Relaxed structures: Nb2Ru3In

Films of Nb2Ru3In with (110) faces were cut to different thicknesses. Each has the bulk's composition, and bare surfaces. The in-plane lattice was held at the bulk's, and all atoms relaxed.

The (110) surface of Nb2Ru3In (P4/mmm), 4.5 Å film, relaxed in r2SCAN:
12
Lattice="9.4753 0 0 0 4.5044 0 0 0 15.2409" pbc="T T F"
In 4.738 2.252 6.201
Nb 1.637 2.252 6.511
Nb 7.839 2.252 6.511
Ru 0 0 6.708
Ru 3.008 0 6.693
Ru 6.468 0 6.693
Ru 0 2.252 8.533
Ru 3.008 2.252 8.548
Ru 6.468 2.252 8.548
Nb 1.637 0 8.73
Nb 7.839 0 8.73
In 4.738 0 9.04

The (110) surface of Nb2Ru3In (P4/mmm), 4.5 Å film, relaxed in PBEsol:
12
Lattice="9.403 0 0 0 4.4822 0 0 0 15.2409" pbc="T T F"
In 4.701 2.241 6.189
Nb 1.627 2.241 6.516
Nb 7.776 2.241 6.516
Ru 0 0 6.717
Ru 3 0 6.702
Ru 6.403 0 6.702
Ru 0 2.241 8.524
Ru 3 2.241 8.539
Ru 6.403 2.241 8.539
Nb 1.627 0 8.725
Nb 7.776 0 8.725
In 4.701 0 9.052

The (110) surface of Nb2Ru3In (P4/mmm), 6.7 Å film, relaxed in r2SCAN:
18
Lattice="9.4753 0 0 0 4.5044 0 0 0 17.4818" pbc="T T F"
In 4.738 2.252 6.069
Nb 1.661 2.252 6.493
Nb 7.815 2.252 6.493
Ru 3.028 0 6.644
Ru 6.447 0 6.644
Ru 0 0 6.691
Nb 1.595 0 8.741
In 4.738 0 8.741
Nb 7.88 0 8.741
Ru 0 2.252 8.741
Ru 2.969 2.252 8.741
Ru 6.507 2.252 8.741
Ru 0 0 10.791
Ru 3.028 0 10.838
Ru 6.447 0 10.838
Nb 1.661 2.252 10.988
Nb 7.815 2.252 10.988
In 4.738 2.252 11.413

The (110) surface of Nb2Ru3In (P4/mmm), 6.7 Å film, relaxed in PBEsol:
18
Lattice="9.403 0 0 0 4.4822 0 0 0 17.4818" pbc="T T F"
In 4.701 2.241 6.092
Nb 1.643 2.241 6.507
Nb 7.76 2.241 6.507
Ru 0 0 6.698
Ru 3.008 0 6.653
Ru 6.395 0 6.653
Nb 1.58 0 8.741
In 4.701 0 8.741
Nb 7.823 0 8.741
Ru 0 2.241 8.741
Ru 2.955 2.241 8.741
Ru 6.448 2.241 8.741
Ru 0 0 10.784
Ru 3.008 0 10.828
Ru 6.395 0 10.828
Nb 1.643 2.241 10.974
Nb 7.76 2.241 10.974
In 4.701 2.241 11.39

The (110) surface of Nb2Ru3In (P4/mmm), 9.0 Å film, relaxed in r2SCAN:
24
Lattice="9.4753 0 0 0 4.5044 0 0 0 19.7227" pbc="T T F"
In 4.738 2.252 6.078
Nb 1.647 2.252 6.46
Nb 7.829 2.252 6.46
Ru 3.031 0 6.649
Ru 6.445 0 6.649
Ru 0 0 6.72
Nb 1.608 0 8.71
In 4.738 0 8.746
Nb 7.867 0 8.71
Ru 0 2.252 8.702
Ru 2.988 2.252 8.707
Ru 6.487 2.252 8.707
Ru 0 0 11.021
Ru 2.988 0 11.015
Ru 6.487 0 11.015
Nb 1.608 2.252 11.013
In 4.738 2.252 10.977
Nb 7.867 2.252 11.013
Ru 0 2.252 13.002
Ru 3.031 2.252 13.074
Ru 6.445 2.252 13.074
Nb 1.647 0 13.263
Nb 7.829 0 13.263
In 4.738 0 13.645

The (110) surface of Nb2Ru3In (P4/mmm), 9.0 Å film, relaxed in PBEsol:
24
Lattice="9.403 0 0 0 4.4822 0 0 0 19.7227" pbc="T T F"
In 4.701 2.241 6.107
Nb 1.629 2.241 6.481
Nb 7.774 2.241 6.481
Ru 0 0 6.735
Ru 3.008 0 6.662
Ru 6.395 0 6.662
Nb 1.596 0 8.72
Nb 7.807 0 8.72
Ru 0 2.241 8.704
Ru 2.97 2.241 8.708
Ru 6.433 2.241 8.708
In 4.701 0 8.754
Ru 0 0 11.019
Ru 2.97 0 11.015
Ru 6.433 0 11.015
Nb 1.596 2.241 11.003
In 4.701 2.241 10.969
Nb 7.807 2.241 11.003
Ru 0 2.241 12.987
Ru 3.008 2.241 13.061
Ru 6.395 2.241 13.061
Nb 1.629 0 13.241
Nb 7.774 0 13.241
In 4.701 0 13.615
